Tetragonal CoPd6Si from first principles

CoPd6Si was derived from FePd6Si (P4/mmm; itself made from Ni3Fe by substitution) by replacing Fe by Co.

How was it computed?
Structure relaxed by LDA in the program VASP. Also run on that structure: r2SCAN (VASP). Relaxed separately: the machine-learned potential PET-OMat-S.

Computing times, on virtual CPUs of a shared server
Method | k-points | One run
LDA (VASP) | 6×6×6 | 3 min on 8 CPUs
r2SCAN (VASP) | 6×6×6 | 8.6 min on 16 CPUs
PET-OMat-S | n/a | under 1 s on 1 CPU
One run is the wall time to compute the 16-atom cell from scratch, at fixed geometry with those k-points, plus any analysis of its bands, orbitals and charges, which differs between methods.

A machine-learned potential finds that this structure, once disturbed, distorts and gains at least 30 meV per atom. The density of states is a broadened average over interpolated bands, and can be 20% or more from the value at the Fermi level itself. Bulk CoPd6Si was computed with one antiparallel order, which can lower its symmetry. At its relaxed geometry under LDA, the parallel order ends about 30 meV per magnetic atom higher, and no other order was tried.

Where are the atoms?
data_CoPd6Si
_symmetry_space_group_name_H-M 'P4/mmm'
_symmetry_Int_Tables_number 123
_cell_length_a 3.81
_cell_length_b 3.81
_cell_length_c 7.442
_cell_angle_alpha 90
_cell_angle_beta 90
_cell_angle_gamma 90
loop_
_atom_site_label
_atom_site_fract_x
_atom_site_fract_y
_atom_site_fract_z
Si1 0 0 0.5
Co1 0 0 0
Pd1 0.5 0.5 0
Pd2 0 0.5 0.2514
Pd3 0.5 0.5 0.5

What does the calculation predict?
Property | Method and value
Formation energy (eV/atom) | LDA gives −0.173, PET-OMat-S gives −0.173
Volume per atom (Å³) | LDA gives 13.50, PET-OMat-S gives 14.48
Density of states within 0.4 eV of E_F (states/eV per atom) | LDA gives 1.08, r2SCAN gives 0.69

It has no band gap in LDA, and the states at the Fermi level are mainly Pd d and Co d.

What is known of its stability?
At 0 K, PET-OMat-S finds it unstable, with imaginary vibration at the zone centre (down to 58i cm⁻¹).